Relaxed structures: Ba2TiPbO6

In Ba2TiPbO6, every Ti atom was replaced by Zr, Sn or Hf. Each began in the structure of Ba2TiPbO6, and the atoms and the lattice relaxed within its symmetry.

Ba2TiPbO6 (Amm2), unstable to distortion according to a learned potential, relaxed in PBEsol (VASP):
{"group": "Amm2", "cell": {"a": 8.127, "b": 5.92, "c": 5.985}, "sites": [["Ba", "4c", 0.2395, 0, 0.9911], ["O", "4c", 0.2322, 0, 0.5257], ["O", "4d", 0, 0.2368, 0.2696], ["O", "4e", 0.5, 0.2497, 0.7565], ["Pb", "2b", 0.5, 0, 0.5044], ["Ti", "2a", 0, 0, 0.4677]]}

Ba2HfPbO6 (P4/mmm), unstable to distortion according to a learned potential, relaxed in PBEsol (VASP):
{"group": "P4/mmm", "cell": {"a": 4.211, "c": 8.403}, "sites": [["Ba", "2g", 0, 0, 0.247], ["Hf", "1c", 0.5, 0.5, 0], ["O", "2e", 0, 0.5, 0.5], ["O", "2f", 0, 0.5, 0], ["O", "2h", 0.5, 0.5, 0.2425], ["Pb", "1d", 0.5, 0.5, 0.5]]}
